Trigonal MgZn3Si2S8 from first principles

MgZn3Si2S8 was modelled from Mg2SiO4 (Fd-3m) by replacing O by S, then replacing 75% of the Mg by Zn in an ordered pattern.

Method
The geometry is from r2SCAN (our DFT code, 500 eV cutoff) under symmetry constraints. Single-point runs followed with the hybrid HSE06 (VASP). Values from PBEsol (our DFT code) follow a separate relaxation.

Computing times, on virtual CPUs of a shared AMD EPYC server
Method | k-points | One run
r2SCAN (our DFT code) | 4×4×4 | 28 s on 1 CPU
PBEsol (our DFT code) | 4×4×4 | 22 s on 1 CPU
r2SCAN (our DFT code, second run) | 4×4×4 | 25 s on 1 CPU
HSE06 (VASP) | 3×3×3 | not given
One run is the wall time to compute the 14-atom cell from scratch, at fixed geometry with those k-points, plus any analysis of its bands, orbitals and charges, which differs between methods.

The formation energy's elemental references include the S8 molecule.

Properties
Property | Method and value
Band gap (eV) | r2SCAN gives 1.08, HSE06 gives 1.67, PBEsol gives 0.56
Formation energy (eV/atom) | r2SCAN gives −0.798, PBEsol gives −0.676
Volume per atom (Å³) | r2SCAN gives 18.05, PBEsol gives 17.76
Bulk modulus (GPa) | PBEsol gives 90
Harmonic-mean electron mass (m_e) | r2SCAN gives 0.209, PBEsol gives 0.177
Harmonic-mean hole mass (m_e) | r2SCAN gives 0.54, PBEsol gives 0.50

In r2SCAN the gap is direct; the valence edge is mainly S p; the conduction edge is mainly Si s, S s and Zn s.

Stability
At 0 K, r2SCAN finds a vibration that is very soft or unstable.

Structure
The crystal is trigonal (R-3m). Its primitive cell in POSCAR format:
MgZn3Si2S8
1.0
-0.0267 5.005 5.005
5.005 -0.0267 5.005
5.005 5.005 -0.0267
S Mg Zn Si
8 1 3 2
Direct
0.873 0.873 0.873
0.377 0.377 0.377
0.8787 0.3726 0.3726
0.3713 0.8774 0.8774
0.8774 0.8774 0.3713
0.3726 0.3726 0.8787
0.3726 0.8787 0.3726
0.8774 0.3713 0.8774
0.625 0.625 0.625
0.125 0.625 0.625
0.625 0.625 0.125
0.625 0.125 0.625
0.9996 0.9996 0.9996
0.2504 0.2504 0.2504